Relaxed structures: Sr2ZrPbO6

The Pb and Zr atoms of Sr2ZrPbO6 were arranged in different patterns on the sites that they share. All patterns used one cell of 20 atoms with 4 of these sites, and the atoms and the lattice relaxed.

Sr2ZrPbO6 (C2/m), relaxed in HSE06 (our DFT code):
{"group": "C2/m", "cell": {"a": 10.106, "b": 5.861, "c": 5.872, "beta": 125.44}, "sites": [["O", "4i", 0.2456, 0.5, 0.8343], ["O", "8j", 0.0495, 0.2536, 0.3038], ["Pb", "2a", 0, 0, 0], ["Sr", "4i", 0.25, 0.5, 0.2633], ["Zr", "2d", 0, 0.5, 0.5]]}

Sr2ZrPbO6 (C2/m), relaxed in TM (VASP):
{"group": "C2/m", "cell": {"a": 10.168, "b": 5.882, "c": 5.929, "beta": 125.55}, "sites": [["O", "4i", 0.2447, 0.5, 0.8347], ["O", "8j", 0.0506, 0.2542, 0.306], ["Pb", "2a", 0, 0, 0], ["Sr", "4i", 0.25, 0.5, 0.2624], ["Zr", "2d", 0, 0.5, 0.5]]}

Sr2ZrPbO6 (Pmma), unstable to distortion according to a learned potential, relaxed in PBEsol (our DFT code):
{"group": "Pmma", "cell": {"a": 8.216, "b": 5.859, "c": 5.885}, "sites": [["O", "2e", 0.25, 0, 0.106], ["O", "2f", 0.25, 0.5, 0.4138], ["O", "8l", 0.053, 0.2555, 0.7451], ["Pb", "2a", 0, 0, 0], ["Sr", "2e", 0.25, 0, 0.5191], ["Sr", "2f", 0.25, 0.5, 0.9888], ["Zr", "2d", 0, 0.5, 0.5]]}

Sr2ZrPbO6 (Pmma), unstable to distortion according to a learned potential, relaxed in r2SCAN (our DFT code):
{"group": "Pmma", "cell": {"a": 8.249, "b": 5.876, "c": 5.904}, "sites": [["O", "2e", 0.25, 0, 0.1002], ["O", "2f", 0.25, 0.5, 0.4166], ["O", "8l", 0.0503, 0.2547, 0.7458], ["Pb", "2a", 0, 0, 0], ["Sr", "2e", 0.25, 0, 0.5167], ["Sr", "2f", 0.25, 0.5, 0.9903], ["Zr", "2d", 0, 0.5, 0.5]]}

Sr2ZrPbO6 (Pmma), unstable to distortion according to a learned potential, relaxed in TM (VASP):
{"group": "Pmma", "cell": {"a": 8.261, "b": 5.885, "c": 5.936}, "sites": [["O", "2e", 0.25, 0, 0.1019], ["O", "2f", 0.25, 0.5, 0.4177], ["O", "8l", 0.0503, 0.2552, 0.7454], ["Pb", "2a", 0, 0, 0], ["Sr", "2e", 0.25, 0, 0.5166], ["Sr", "2f", 0.25, 0.5, 0.9918], ["Zr", "2d", 0, 0.5, 0.5]]}

Sr2ZrPbO6 (Pmna), unstable to distortion according to a learned potential, relaxed in PBEsol (our DFT code):
{"group": "Pmna", "cell": {"a": 5.845, "b": 8.277, "c": 5.867}, "sites": [["O", "4g", 0.25, 0.0687, 0.75], ["O", "4g", 0.25, 0.4568, 0.75], ["O", "4h", 0, 0.2565, 0.0919], ["Pb", "2a", 0, 0, 0], ["Sr", "4h", 0, 0.259, 0.5153], ["Zr", "2d", 0, 0.5, 0]]}

Sr2ZrPbO6 (Pmna), unstable to distortion according to a learned potential, relaxed in r2SCAN (our DFT code):
{"group": "Pmna", "cell": {"a": 5.869, "b": 8.287, "c": 5.894}, "sites": [["O", "4g", 0.25, 0.0628, 0.75], ["O", "4g", 0.25, 0.4574, 0.75], ["O", "4h", 0, 0.2554, 0.0888], ["Pb", "2a", 0, 0, 0], ["Sr", "4h", 0, 0.2565, 0.5137], ["Zr", "2d", 0, 0.5, 0]]}

Sr2ZrPbO6 (Pmna), unstable to distortion according to a learned potential, relaxed in TM (VASP):
{"group": "Pmna", "cell": {"a": 5.874, "b": 8.314, "c": 5.921}, "sites": [["O", "4g", 0.25, 0.0653, 0.75], ["O", "4g", 0.25, 0.4588, 0.75], ["O", "4h", 0, 0.256, 0.0884], ["Pb", "2a", 0, 0, 0], ["Sr", "4h", 0, 0.2579, 0.5127], ["Zr", "2d", 0, 0.5, 0]]}
